Relaxed structures from a DFT study of Y on As's site in As2Se3 (P21/c)

They can include metastable forms and reference structures, such as a clean host or a free molecule. Learned potentials proposed many of the starting structures, and made any amorphous part.

A periodic cell (As23Se36Y), relaxed in r2SCAN+rVV10:
60
Lattice="0 9.9959 0 0.1042 0 12.0943 12.9675 0 0.0064" pbc="T T T"
As 3.738 6.779 0.128
As 8.109 6.757 0.139
As 12.389 6.779 0.062
Se 12.96 8.83 1.149
Se 4.428 8.834 1.156
Se 8.776 8.812 1.163
Se 2.041 2.018 1.498
Se 6.248 2.016 1.486
Se 10.626 1.984 1.474
Se 10.907 5.897 1.795
Se 2.2 5.971 1.824
Se 6.586 5.942 1.859
As 10.34 8.008 2.824
As 1.597 8.113 2.802
As 5.976 8.066 2.842
As 4.854 3.046 3.204
As 0.435 2.814 3.26
As 9.306 3.024 3.256
Se 0.036 0.657 4.205
Se 4.276 0.944 4.23
Se 8.74 0.858 4.326
Se 0.253 7.038 4.542
Se 8.873 6.99 4.524
Se 4.568 7.038 4.555
Se 6.493 3.801 4.845
Se 10.883 3.754 4.844
Se 1.991 3.773 4.867
As 2.746 1.796 5.949
As 7.069 1.758 5.916
As 10.238 8.165 6.129
As 1.637 8.305 6.102
Y 11.103 1.331 6.199
As 5.974 8.236 6.167
Se 6.635 6.181 7.218
Se 11.043 6.181 7.186
Se 2.232 6.257 7.202
Se 8.583 2.89 7.502
Se 4.171 3.064 7.494
Se 12.823 3.084 7.622
Se 0.086 9.247 7.806
Se 4.478 9.106 7.88
Se 8.775 9.05 7.868
As 8.189 6.928 8.907
As 3.832 6.992 8.861
As 12.518 7.107 8.864
As 2.753 2.076 9.228
As 7.101 1.922 9.267
As 11.519 2.059 9.31
Se 6.552 4.07 10.228
Se 10.757 4.106 10.321
Se 2.286 4.171 10.323
Se 2.476 8.027 10.602
Se 6.797 7.954 10.613
Se 11.071 8.052 10.579
Se 4.348 1.207 10.856
Se 8.627 1.156 10.953
Se 0.109 1.252 10.96
As 4.985 3.236 11.943
As 9.268 3.209 12.022
As 0.768 3.285 12.033

A periodic cell (As23Se36Y, charge +2), relaxed in r2SCAN+rVV10:
60
Lattice="0 9.9959 0 0.1042 0 12.0943 12.9675 0 0.0064" pbc="T T T"
As 3.807 6.808 0.096
As 8.088 6.778 0.116
As 12.391 6.84 0.083
Se 4.437 8.828 1.196
Se 8.721 8.813 1.187
Se 0.053 8.861 1.218
Se 6.342 2.028 1.473
Se 10.52 2.038 1.451
Se 2.107 2.076 1.517
Se 6.562 5.905 1.816
Se 10.889 5.895 1.761
Se 2.252 5.956 1.799
As 1.656 8.049 2.834
As 10.284 7.966 2.813
As 5.981 8.001 2.868
As 0.848 3.365 3.091
As 9.151 2.918 3.2
As 4.942 3.073 3.196
Se 12.412 1.522 4.114
Se 4.378 0.937 4.194
Se 8.672 0.791 4.339
Se 8.88 6.828 4.491
Se 0.256 7.006 4.542
Se 4.56 6.965 4.568
Se 11.031 3.34 4.776
Se 6.503 3.816 4.9
Se 2.272 3.872 4.918
As 7.016 1.731 5.932
As 2.842 1.766 5.905
As 10.237 8.028 6.065
As 1.632 8.249 6.116
As 5.952 8.196 6.152
Y 10.844 1.086 6.664
Se 10.961 6.082 7.21
Se 6.67 6.181 7.248
Se 2.191 6.25 7.271
Se 8.575 2.862 7.515
Se 4.22 2.982 7.513
Se 12.783 2.934 7.617
Se 8.759 9.075 7.755
Se 13.005 9.181 7.82
Se 4.459 9.099 7.852
As 3.845 7.002 8.878
As 8.199 6.984 8.931
As 12.456 7.047 8.876
As 2.81 1.989 9.245
As 7.067 1.877 9.285
As 11.534 2.055 9.408
Se 6.537 4.062 10.176
Se 2.286 4.113 10.261
Se 10.785 4.116 10.345
Se 2.497 8.04 10.614
Se 6.778 8.007 10.603
Se 11.065 8.072 10.598
Se 4.409 1.203 10.909
Se 0.108 1.212 11.034
Se 8.618 1.168 10.959
As 0.78 3.297 11.983
As 5.051 3.268 11.95
As 9.176 3.266 11.976

A periodic cell (As23Se36Y, charge -2), relaxed in r2SCAN+rVV10:
60
Lattice="0 9.9959 0 0.1042 0 12.0943 12.9675 0 0.0064" pbc="T T T"
As 12.357 6.77 0.047
As 7.953 6.707 0.087
As 3.748 6.789 0.138
Se 8.663 8.755 1.137
Se 4.349 8.828 1.227
Se 12.956 8.798 1.17
Se 10.629 1.982 1.443
Se 2.045 1.962 1.526
Se 6.329 2.007 1.494
Se 2.192 5.921 1.811
Se 10.874 5.855 1.753
Se 6.422 5.846 1.905
As 1.593 8.046 2.814
As 10.235 7.958 2.772
As 5.912 7.981 2.883
As 4.952 3.062 3.209
As 9.311 3.138 3.184
As 0.462 2.773 3.294
Se 8.746 0.969 4.214
Se 12.953 0.651 4.258
Se 4.44 0.923 4.324
Se 8.795 7.019 4.496
Se 0.266 6.957 4.552
Se 4.535 7.041 4.653
Se 10.845 3.772 4.838
Se 6.558 3.869 4.814
Se 2.078 3.724 4.856
As 7.174 1.795 5.902
As 2.83 1.751 5.956
As 10.271 8.213 6.016
As 1.65 8.231 6.11
Y 10.978 1.305 6.23
As 5.977 8.313 6.19
Se 2.257 6.209 7.243
Se 10.887 6.198 7.193
Se 6.626 6.218 7.315
Se 8.646 3.075 7.445
Se 4.205 3.061 7.52
Se 9.012 9.515 7.499
Se 12.879 2.995 7.561
Se 13.027 9.171 7.778
Se 4.453 9.108 7.896
As 12.422 7.049 8.83
As 3.861 6.97 8.895
As 8.178 6.774 8.981
As 7.178 2.092 9.211
As 2.824 2.046 9.265
As 11.576 2.054 9.267
Se 10.872 4.105 10.298
Se 6.633 4.194 10.28
Se 2.283 4.125 10.356
Se 6.758 7.93 10.585
Se 2.464 8.01 10.613
Se 11.017 8.006 10.575
Se 0.13 1.176 10.929
Se 4.427 1.182 10.863
Se 8.686 1.193 10.854
As 0.77 3.192 12.048
As 5.067 3.205 11.976
As 9.337 3.215 11.971

A periodic cell (As23Se36Y, charge -1, atomic moments summing to 0.6 μB), relaxed in r2SCAN+rVV10:
60
Lattice="0 9.9959 0 0.1042 0 12.0943 12.9675 0 0.0064" pbc="T T T"
As 3.736 6.793 0.125
As 8.027 6.756 0.12
As 12.377 6.762 0.056
Se 4.356 8.843 1.194
Se 8.717 8.801 1.155
Se 12.961 8.801 1.164
Se 2.028 1.985 1.519
Se 6.297 2.003 1.49
Se 10.634 1.977 1.456
Se 2.201 5.934 1.812
Se 10.881 5.864 1.765
Se 6.497 5.925 1.855
As 5.935 8.05 2.847
As 10.285 7.969 2.793
As 1.593 8.061 2.814
As 4.91 3.049 3.211
As 9.326 3.096 3.217
As 0.432 2.78 3.288
Se 12.95 0.651 4.256
Se 4.358 0.943 4.254
Se 8.741 0.935 4.258
Se 0.266 6.963 4.542
Se 8.826 7.007 4.492
Se 4.567 7.046 4.597
Se 6.522 3.845 4.838
Se 2.041 3.748 4.851
Se 10.856 3.74 4.867
As 2.784 1.776 5.942
As 7.151 1.802 5.917
As 10.287 8.183 6.036
As 1.643 8.238 6.102
As 5.991 8.273 6.185
Y 10.996 1.275 6.254
Se 2.261 6.211 7.221
Se 10.933 6.176 7.192
Se 6.655 6.223 7.271
Se 4.192 3.047 7.506
Se 8.623 3.03 7.476
Se 12.866 2.995 7.571
Se 8.999 9.393 7.591
Se 0.076 9.173 7.777
Se 4.459 9.112 7.881
As 12.456 7.048 8.839
As 3.845 6.994 8.878
As 8.184 6.87 8.965
As 2.799 2.046 9.247
As 7.166 2.002 9.226
As 11.564 2.051 9.277
Se 2.285 4.128 10.342
Se 6.584 4.105 10.263
Se 10.843 4.104 10.302
Se 2.458 8.023 10.598
Se 6.762 7.955 10.605
Se 11.063 8.025 10.58
Se 0.123 1.198 10.94
Se 4.408 1.185 10.856
Se 8.686 1.172 10.884
As 0.761 3.223 12.041
As 5.032 3.209 11.956
As 9.329 3.207 11.987

A periodic cell (As23Se36Y, charge +1, atomic moments summing to 0.7 μB), relaxed in r2SCAN+rVV10:
60
Lattice="0 9.9959 0 0.1042 0 12.0943 12.9675 0 0.0064" pbc="T T T"
As 3.704 6.813 0.125
As 8.07 6.783 0.139
As 12.369 6.819 0.066
Se 8.725 8.822 1.195
Se 4.383 8.856 1.178
Se 12.911 8.855 1.196
Se 10.682 2.037 1.433
Se 6.283 2.047 1.488
Se 1.997 2.071 1.461
Se 6.533 5.942 1.841
Se 10.88 5.886 1.773
Se 2.162 5.965 1.804
As 10.298 7.979 2.824
As 1.578 8.093 2.809
As 5.932 8.055 2.85
As 9.357 3.001 3.243
As 4.875 3.051 3.212
As 0.421 2.738 3.351
Se 0.055 0.579 4.245
Se 4.3 0.931 4.21
Se 8.808 0.836 4.307
Se 8.852 6.934 4.53
Se 0.239 7.006 4.548
Se 4.527 7.008 4.559
Se 11.024 3.697 4.772
Se 6.527 3.781 4.847
Se 1.991 3.751 4.89
As 7.109 1.721 5.886
As 2.774 1.755 5.942
As 10.218 8.12 6.12
As 1.635 8.266 6.102
As 5.929 8.225 6.156
Y 11.114 1.239 6.273
Se 2.209 6.241 7.242
Se 6.587 6.191 7.245
Se 11.017 6.159 7.206
Se 8.635 2.872 7.446
Se 4.188 3.039 7.485
Se 12.872 3.035 7.602
Se 8.753 9.054 7.838
Se 0.079 9.224 7.809
Se 4.436 9.122 7.866
As 3.808 7.022 8.886
As 8.154 6.953 8.919
As 12.493 7.095 8.882
As 2.774 2.096 9.244
As 7.144 1.942 9.275
As 11.527 2.066 9.296
Se 6.622 4.103 10.228
Se 10.778 4.135 10.27
Se 2.309 4.196 10.323
Se 6.768 7.996 10.62
Se 2.44 8.074 10.613
Se 11.051 8.077 10.581
Se 4.42 1.258 10.849
Se 8.686 1.181 10.938
Se 13.055 1.288 10.992
As 5.047 3.296 11.949
As 9.295 3.261 11.982
As 0.737 3.36 12.007

A periodic cell (As23Se36Y), relaxed in r2SCAN+rVV10:
60
Lattice="0 9.9959 0 0.1042 0 12.0943 12.9675 0 0.0064" pbc="T T T"
As 3.743 6.766 0.164
As 8.072 6.789 0.172
As 12.391 6.775 0.171
Se 0.078 8.832 1.206
Se 4.357 8.826 1.214
Se 8.719 8.844 1.212
Se 2.008 2.081 1.443
Se 10.637 2.031 1.461
Se 6.285 2.061 1.462
Se 2.191 5.919 1.853
Se 10.864 5.936 1.875
Se 6.544 5.951 1.876
As 1.615 8.028 2.885
As 5.942 8.065 2.875
As 10.301 8.065 2.866
As 0.633 3.07 3.149
As 9.201 3.027 3.151
As 4.909 3.075 3.226
Se 0.047 0.927 4.104
Se 8.583 0.907 4.15
Se 4.349 0.951 4.219
Se 0.221 6.974 4.603
Se 4.576 7.026 4.618
Se 8.906 7.029 4.594
Se 2.226 3.853 4.811
Se 6.513 3.84 4.895
Se 10.741 3.768 4.852
As 11.496 1.728 5.849
As 2.779 1.813 5.905
As 7.141 1.757 5.893
As 1.586 8.224 6.197
As 10.388 8.166 6.156
As 5.962 8.27 6.205
Se 10.89 6.117 7.278
Se 2.225 6.186 7.267
Se 6.734 6.265 7.275
Se 12.804 2.814 7.481
Se 4.18 3.007 7.523
Se 8.608 2.957 7.561
Se 4.437 9.069 7.92
Se 8.886 9.185 7.864
Se 0.074 9.034 7.99
As 3.837 6.946 8.914
As 12.45 6.885 8.962
As 8.257 7.071 8.972
Y 10.976 1.394 9.055
As 2.763 1.967 9.235
As 7.066 2.027 9.236
Se 10.877 3.996 10.212
Se 2.149 4.062 10.221
Se 6.548 4.136 10.249
Se 2.466 7.979 10.639
Se 11.074 8.003 10.647
Se 6.779 8.028 10.652
Se 13.036 1.066 10.865
Se 4.392 1.219 10.891
Se 8.67 1.209 10.913
As 0.564 3.125 11.861
As 9.401 3.32 11.925
As 4.985 3.272 11.954

A periodic cell (As23Se36Y, charge +2), relaxed in r2SCAN+rVV10:
60
Lattice="0 9.9959 0 0.1042 0 12.0943 12.9675 0 0.0064" pbc="T T T"
As 0.853 3.622 0.043
As 3.788 6.861 0.106
As 12.451 6.948 0.088
As 8.102 6.746 0.16
Se 0.041 9.019 1.112
Se 8.729 8.797 1.217
Se 4.472 8.875 1.2
Se 6.309 2.05 1.523
Se 2.096 2.153 1.477
Se 10.499 2.022 1.591
Se 6.555 5.891 1.842
Se 11.005 5.976 1.78
Se 2.192 6.067 1.787
As 10.339 8.035 2.841
As 1.632 8.211 2.772
As 5.986 8.002 2.869
As 0.612 3.082 3.222
As 9.046 3.042 3.271
As 4.915 3.092 3.279
Se 0.069 0.898 4.065
Se 8.479 0.868 4.172
Se 4.295 0.967 4.247
Se 8.983 6.882 4.529
Se 0.288 7.099 4.502
Se 4.54 6.994 4.568
Se 10.708 3.722 4.886
Se 2.159 3.879 4.885
Se 6.476 3.789 4.997
As 11.437 1.638 5.773
As 7.062 1.657 5.944
As 2.728 1.808 5.94
As 10.428 8.015 6.1
As 5.973 8.204 6.136
As 1.641 8.31 6.132
Se 6.667 6.187 7.249
Se 2.196 6.279 7.242
Se 11.043 6.024 7.269
Se 12.694 2.592 7.517
Se 8.626 2.788 7.6
Se 4.151 2.998 7.562
Se 8.808 9.023 7.734
Se 4.488 9.107 7.845
Se 0.101 9.092 7.982
Y 10.802 0.957 8.831
As 12.553 6.923 8.923
As 3.848 7.032 8.875
As 8.222 6.952 8.921
As 7.014 1.926 9.257
As 2.798 2.025 9.329
Se 6.609 4.084 10.227
Se 2.314 4.209 10.252
Se 11.018 3.577 10.36
Se 11.056 8.073 10.531
Se 6.811 7.951 10.616
Se 2.515 8.109 10.604
Se 8.593 1.033 10.926
Se 4.413 1.246 10.959
Se 12.499 1.889 11.074
As 5.073 3.311 11.989
As 9.228 3.102 12.052

A periodic cell (As23Se36Y, charge +1, atomic moments summing to 0.7 μB), relaxed in r2SCAN+rVV10:
60
Lattice="0 9.9959 0 0.1042 0 12.0943 12.9675 0 0.0064" pbc="T T T"
As 12.373 6.901 0.139
As 3.706 6.776 0.158
As 8.045 6.78 0.171
Se 4.352 8.831 1.207
Se 8.658 8.833 1.236
Se 12.892 8.981 1.218
Se 10.673 2.025 1.459
Se 2.043 2.106 1.469
Se 6.318 2.074 1.477
Se 2.065 6.009 1.806
Se 10.894 5.975 1.834
Se 6.51 5.935 1.868
As 1.587 8.142 2.828
As 5.913 8.045 2.878
As 10.26 8.068 2.87
As 9.243 3.007 3.181
As 0.64 3.071 3.179
As 4.95 3.088 3.242
Se 0.086 0.911 4.119
Se 8.61 0.884 4.157
Se 4.369 0.973 4.232
Se 4.525 7.016 4.617
Se 8.896 6.983 4.592
Se 0.217 7.058 4.551
Se 2.216 3.876 4.836
Se 10.78 3.73 4.893
Se 6.579 3.819 4.903
As 7.18 1.732 5.919
As 11.501 1.656 5.859
As 2.795 1.829 5.915
As 10.371 8.137 6.142
As 1.589 8.256 6.178
As 5.929 8.262 6.187
Se 10.904 6.101 7.278
Se 2.145 6.21 7.269
Se 6.707 6.257 7.265
Se 12.798 2.692 7.541
Se 4.219 3.047 7.511
Se 8.667 2.912 7.591
Se 8.848 9.164 7.838
Se 4.404 9.063 7.901
Se 13.007 9.057 7.983
As 3.797 6.949 8.897
As 12.433 6.912 8.956
As 8.231 7.052 8.961
Y 10.914 1.216 9.113
As 2.846 1.985 9.237
As 7.076 2.022 9.249
Se 10.932 3.876 10.215
Se 2.164 4.073 10.229
Se 6.578 4.148 10.241
Se 2.461 8.007 10.627
Se 6.754 8.007 10.644
Se 10.992 8.061 10.598
Se 0.315 0.993 10.779
Se 4.443 1.238 10.904
Se 8.633 1.187 10.96
As 0.615 3.111 11.866
As 9.416 3.309 11.941
As 5.035 3.297 11.966

A periodic cell (As23Se36Y, charge +1, atomic moments summing to 0.7 μB), relaxed in r2SCAN+rVV10:
60
Lattice="0 9.9959 0 0.1042 0 12.0943 12.9675 0 0.0064" pbc="T T T"
As 3.765 6.815 0.109
As 8.116 6.759 0.144
As 12.483 6.91 0.112
Se 0.098 8.981 1.143
Se 4.44 8.845 1.182
Se 8.739 8.815 1.198
Se 2.049 2.15 1.445
Se 6.289 2.063 1.472
Se 10.589 2.06 1.496
Se 6.573 5.899 1.824
Se 2.175 6.011 1.785
Se 11.001 5.974 1.796
As 5.985 8.006 2.842
As 1.669 8.14 2.806
As 10.349 8.056 2.827
As 9.123 3.044 3.18
As 0.629 3.109 3.176
As 4.907 3.079 3.241
Se 0.069 0.93 4.043
Se 8.53 0.888 4.118
Se 4.307 0.954 4.211
Se 8.989 6.93 4.528
Se 0.283 7.063 4.522
Se 4.574 6.981 4.56
Se 10.715 3.719 4.865
Se 6.481 3.797 4.949
Se 2.194 3.87 4.854
As 11.468 1.647 5.778
As 7.105 1.683 5.893
As 2.731 1.797 5.903
As 10.439 8.063 6.102
As 5.992 8.205 6.134
As 1.634 8.286 6.145
Se 2.22 6.25 7.239
Se 6.723 6.203 7.244
Se 11.011 6.05 7.259
Se 12.737 2.638 7.498
Se 4.141 2.972 7.542
Se 8.623 2.832 7.574
Se 4.5 9.078 7.847
Se 8.851 9.074 7.761
Se 0.101 9.074 7.964
Y 10.849 1.093 8.928
As 12.53 6.916 8.927
As 3.86 6.994 8.877
As 8.267 6.986 8.926
As 7.027 1.956 9.237
As 2.756 1.963 9.273
Se 10.941 3.727 10.213
Se 2.159 4.113 10.187
Se 6.559 4.104 10.201
Se 6.823 7.972 10.608
Se 2.512 8.071 10.593
Se 11.084 8.066 10.559
Se 8.602 1.111 10.923
Se 4.374 1.232 10.929
Se 12.764 1.346 11.036
As 9.346 3.22 11.927
As 5.024 3.3 11.949
As 0.699 3.348 11.965

A periodic cell (As23Se36Y, charge -2), relaxed in r2SCAN+rVV10:
60
Lattice="0 9.9959 0 0.1042 0 12.0943 12.9675 0 0.0064" pbc="T T T"
As 3.734 6.749 0.199
As 7.937 6.729 0.159
As 12.32 6.788 0.16
Se 0.06 8.824 1.211
Se 8.6 8.784 1.223
Se 4.321 8.785 1.297
Se 2.022 1.971 1.422
Se 6.397 2.017 1.47
Se 10.676 2.017 1.469
Se 2.152 5.885 1.862
Se 10.828 5.935 1.884
Se 6.412 5.807 1.965
As 1.59 7.995 2.89
As 10.205 8.058 2.867
As 5.886 7.932 2.957
As 9.239 3.063 3.145
As 0.734 3.019 3.153
As 5.057 3.062 3.239
Se 0.077 0.916 4.144
Se 8.724 0.936 4.207
Se 4.601 0.879 4.4
Se 0.209 6.949 4.62
Se 4.501 7.01 4.732
Se 8.853 7.113 4.655
Se 2.362 3.767 4.796
Se 6.635 3.868 4.846
Se 10.814 3.862 4.792
As 11.546 1.833 5.839
As 2.92 1.734 5.934
As 7.253 1.74 5.936
As 1.585 8.195 6.212
As 10.37 8.35 6.162
As 5.916 8.322 6.253
Se 2.198 6.163 7.308
Se 10.824 6.22 7.27
Se 12.902 2.892 7.448
Se 6.629 6.225 7.379
Se 4.241 3.007 7.561
Se 8.67 3.12 7.556
Se 8.996 9.491 7.717
Se 0.091 9.048 8.007
Se 4.382 9.058 7.964
Y 10.948 1.457 8.877
As 8.154 6.817 9.046
As 3.822 6.905 8.958
As 12.368 6.901 8.962
As 7.145 2.171 9.233
As 2.823 1.965 9.278
Se 10.978 4.021 10.244
Se 2.186 4.042 10.283
Se 6.611 4.236 10.334
Se 6.715 7.934 10.662
Se 2.443 7.955 10.68
Se 10.977 7.981 10.66
Se 13.01 1.015 10.808
Se 4.452 1.174 10.897
Se 8.746 1.247 10.862
As 0.54 3.047 11.856
As 9.476 3.332 11.928
As 5.062 3.204 12.019

A periodic cell (As47Se72Y, charge +2), relaxed in r2SCAN+rVV10:
120
Lattice="0.1042 9.9959 12.0943 -0.1042 9.9959 -12.0943 -12.9675 9.9959 -0.0064" pbc="T T T"
Se -2.446 12.018 -10.667
Se -6.454 15.906 -10.264
As -11.362 18.049 -9.304
As -3.884 13.009 -8.962
Se -4.465 10.863 -7.995
Se -0.097 10.889 -8.032
Se -12.758 17.015 -7.563
Se -8.463 17.003 -7.527
Se -2.338 13.767 -7.26
Se -6.505 13.781 -7.188
As -1.619 11.703 -6.313
As -5.907 11.666 -6.236
As -10.38 21.788 -6.196
As -2.654 8.128 -6.058
As -11.402 18.277 -5.98
As -7.049 18.228 -5.94
Se -2.062 6.144 -4.878
Se -2.01 16.114 -4.863
Se -6.441 16.184 -4.86
Se -10.846 16.268 -4.848
Se -0.356 12.699 -4.591
Se -8.853 13.022 -4.592
Se -8.976 22.977 -4.559
Se -4.436 12.835 -4.534
Se -4.241 9.094 -4.378
Se -4.218 19.038 -4.206
Se -8.576 19.114 -4.244
Se -12.95 19.133 -4.147
Y -2.251 11.048 -3.333
As -4.803 6.993 -3.201
As -0.54 6.987 -3.195
As -4.848 16.944 -3.206
As -9.191 17.027 -3.219
As -0.456 16.967 -3.215
As -6.057 11.938 -2.871
As -10.27 12.013 -2.873
As -10.31 21.994 -2.786
As -5.984 21.987 -2.84
Se -2.245 4.11 -1.876
Se -10.853 14.127 -1.881
Se -6.505 14.074 -1.877
Se -10.812 24.158 -1.825
Se -2.027 13.564 -1.69
Se -6.221 7.983 -1.494
Se -1.989 8.109 -1.543
Se -6.241 17.96 -1.483
Se -1.908 17.951 -1.512
Se -10.55 18.076 -1.492
Se -0.059 1.234 -1.209
Se -4.46 11.05 -1.215
Se -8.679 11.218 -1.211
Se -8.703 21.232 -1.151
Se -4.407 21.197 -1.189
Se -0.589 11.817 -1.01
As -3.751 3.258 -0.153
As -12.397 13.289 -0.178
As -8.059 13.267 -0.139
As -8.03 23.286 -0.11
As -3.848 13.097 -0.035
As -4.819 6.771 0.137
As -0.51 6.919 0.095
As -4.849 16.717 0.104
As -9.186 16.806 0.098
As -0.491 16.767 0.081
As -12.116 23.534 0.093
As -9.106 26.792 0.088
Se -4.181 18.767 1.135
Se -12.889 18.98 1.125
Se -12.828 28.814 1.133
Se -8.482 8.837 1.175
Se -4.214 8.82 1.216
Se -8.478 18.828 1.165
Se -10.979 12.072 1.409
Se -6.698 12.029 1.488
Se -10.882 22.032 1.502
Se -6.648 22.02 1.473
Se -2.497 11.988 1.598
Se -1.969 5.985 1.802
Se -6.368 15.879 1.827
Se -1.984 15.871 1.792
Se -10.785 16.021 1.77
Se -10.611 25.92 1.822
As -6.933 17.999 2.829
As -2.594 17.984 2.774
As -11.294 18.143 2.792
As -6.933 8.021 2.853
As -2.617 8.052 2.871
As -12.391 13.055 3.143
As -8.13 13.051 3.216
As -12.371 23.008 3.233
As -7.996 23.049 3.229
As -3.899 13.04 3.307
Se -8.717 10.931 4.206
Se -0.001 10.896 4.208
Se -8.619 20.929 4.207
Se -4.448 10.905 4.263
Se -3.986 16.93 4.5
Se -8.372 17.006 4.544
Se -12.658 17.077 4.517
Se -3.987 6.961 4.569
Se -10.835 13.848 4.817
Se -6.587 13.812 4.918
Se -2.199 13.786 4.865
Se -10.818 23.817 4.886
As -1.543 11.74 5.915
As -10.143 21.764 5.923
As -5.949 11.755 5.979
As -6.972 18.242 6.117
As -11.262 18.276 6.145
As -2.589 8.165 6.189
Se -10.613 16.211 7.184
Se -6.236 16.221 7.198
Se -4.488 12.982 7.517
Se -0.142 12.975 7.497
Se -12.783 19.094 7.871
Se -8.442 19.105 7.855
As -9.041 16.992 8.855
As -1.552 11.984 9.229
Se -6.44 14.12 10.24
Se -10.416 18.017 10.595

A periodic cell (As47Se72Y, charge +1, atomic moments summing to 0.7 μB), relaxed in r2SCAN+rVV10:
120
Lattice="0.1042 9.9959 12.0943 -0.1042 9.9959 -12.0943 -12.9675 9.9959 -0.0064" pbc="T T T"
Se -2.486 12.002 -10.659
Se -6.475 15.896 -10.245
As -11.388 18.033 -9.278
As -3.911 12.997 -8.944
Se -4.496 10.858 -7.972
Se -0.125 10.867 -8.015
Se -12.792 17.006 -7.536
Se -8.484 16.991 -7.511
Se -2.353 13.748 -7.252
Se -6.559 13.766 -7.191
As -1.631 11.694 -6.277
As -5.941 11.668 -6.212
As -10.381 21.76 -6.193
As -2.664 8.153 -6.015
As -11.435 18.266 -5.951
As -7.071 18.212 -5.919
Se -2.09 6.147 -4.859
Se -2.083 16.101 -4.843
Se -10.845 16.243 -4.845
Se -6.45 16.166 -4.847
Se -0.348 12.736 -4.596
Se -8.887 12.989 -4.582
Se -8.994 22.946 -4.555
Se -4.476 12.861 -4.528
Se -4.218 9.121 -4.314
Se -4.251 19.037 -4.188
Se -8.594 19.09 -4.218
Se -12.957 19.109 -4.127
As -4.802 7.012 -3.171
As -0.55 6.962 -3.175
Y -2.225 11.175 -3.196
As -4.863 16.934 -3.186
As -0.518 16.915 -3.185
As -9.208 16.995 -3.203
As -6.061 11.946 -2.851
As -10.302 11.981 -2.865
As -10.371 21.932 -2.814
As -6.026 21.966 -2.847
Se -2.278 4.09 -1.861
Se -10.888 14.096 -1.872
Se -6.559 14.073 -1.86
Se -2.141 13.735 -1.821
Se -10.965 24.051 -1.836
Se -6.24 7.982 -1.466
Se -1.987 8.045 -1.496
Se -6.265 17.947 -1.462
Se -1.936 17.927 -1.475
Se -10.573 18.029 -1.467
Se -0.1 1.205 -1.199
Se -4.468 11.104 -1.181
Se -8.715 11.19 -1.2
Se -8.76 21.191 -1.161
Se -4.449 21.181 -1.186
Se -0.356 11.281 -1.049
As -12.422 13.254 -0.164
As -3.793 3.237 -0.145
As -8.092 13.239 -0.127
As -3.738 13.195 -0.13
As -12.407 23.245 -0.051
As -8.115 23.25 -0.124
As -0.521 6.858 0.139
As -4.868 16.709 0.128
As -0.526 16.71 0.111
As -9.196 16.768 0.124
As -9.175 26.734 0.129
As -4.842 6.755 0.154
Se -12.859 28.772 1.142
Se -8.528 8.795 1.181
Se -4.218 8.804 1.225
Se -8.523 18.8 1.195
Se -4.213 18.765 1.16
Se -12.865 18.908 1.185
Se -11.006 12.029 1.417
Se -6.716 12.008 1.484
Se -2.411 12.004 1.529
Se -10.964 22.011 1.508
Se -6.711 22.009 1.467
Se -2.003 5.947 1.839
Se -10.765 15.945 1.809
Se -2.03 15.861 1.834
Se -6.384 15.872 1.854
Se -10.684 25.897 1.858
As -2.619 17.989 2.799
As -6.969 8.011 2.861
As -2.635 8.03 2.888
As -6.958 17.99 2.853
As -11.293 18.056 2.851
As -12.409 13.022 3.155
As -8.132 13.025 3.213
As -3.848 13.006 3.234
As -12.396 23.01 3.217
As -8.06 23.023 3.23
Se -8.721 10.906 4.204
Se -4.422 10.887 4.225
Se -0.032 10.899 4.215
Se -8.657 20.901 4.215
Se -4.008 16.959 4.542
Se -4.025 6.964 4.587
Se -12.688 17.014 4.564
Se -8.371 16.986 4.583
Se -10.842 13.815 4.817
Se -6.571 13.793 4.9
Se -2.237 13.775 4.873
Se -10.837 23.794 4.892
As -5.931 11.735 5.944
As -1.572 11.729 5.916
As -10.184 21.74 5.927
As -2.624 8.163 6.207
As -11.298 18.225 6.184
As -6.99 18.239 6.161
Se -10.64 16.162 7.218
Se -6.229 16.221 7.227
Se -4.51 12.965 7.521
Se -0.174 12.961 7.51
Se -12.821 19.042 7.905
Se -8.482 19.063 7.896
As -9.075 16.941 8.891
As -1.585 11.967 9.235
Se -6.5 14.091 10.24
Se -10.466 17.962 10.618

A periodic cell (As23Se36Y), relaxed in r2SCAN+rVV10:
60
Lattice="0 9.9959 0 0.1042 0 12.0943 12.9675 0 0.0064" pbc="T T T"
As 3.769 6.743 0.153
As 8.145 6.769 0.162
As 12.458 6.798 0.153
Se 4.424 8.797 1.194
Se 8.782 8.833 1.194
Se 0.147 8.863 1.178
Se 1.905 2.086 1.442
Se 6.219 2.029 1.477
Se 10.562 2.026 1.465
Se 2.207 5.931 1.845
Se 6.611 5.929 1.862
Se 10.96 5.958 1.874
As 6.005 8.039 2.862
As 1.66 8.051 2.871
As 10.373 8.083 2.853
As 4.829 3.04 3.243
As 9.118 3.023 3.159
As 0.551 3.079 3.163
Se 12.938 0.931 4.114
Se 4.278 0.921 4.243
Se 8.499 0.906 4.158
Se 0.244 7.012 4.582
Se 4.626 7.02 4.61
Se 8.979 7.052 4.581
Se 2.167 3.843 4.813
Se 6.425 3.824 4.911
Se 10.644 3.775 4.867
As 11.411 1.724 5.841
As 7.061 1.747 5.916
As 2.695 1.799 5.916
As 10.46 8.188 6.143
As 1.623 8.25 6.179
As 6.005 8.274 6.191
Se 2.264 6.208 7.244
Se 6.826 6.272 7.241
Se 10.968 6.138 7.261
Se 12.734 2.809 7.469
Se 4.091 2.991 7.542
Se 8.524 2.963 7.583
Se 8.925 9.208 7.832
Se 4.48 9.069 7.906
Se 0.128 9.052 7.982
As 3.876 6.947 8.897
As 8.346 7.081 8.944
As 12.515 6.904 8.956
Y 10.877 1.393 9.065
As 6.963 2.023 9.247
As 2.673 1.953 9.251
Se 2.043 4.049 10.229
Se 10.765 4.009 10.21
Se 6.449 4.131 10.26
Se 2.507 7.978 10.625
Se 6.85 7.994 10.635
Se 11.099 7.988 10.63
Se 12.954 1.03 10.891
Se 4.295 1.195 10.91
Se 8.556 1.195 10.932
As 0.446 3.123 11.858
As 9.303 3.304 11.936
As 4.915 3.243 11.975
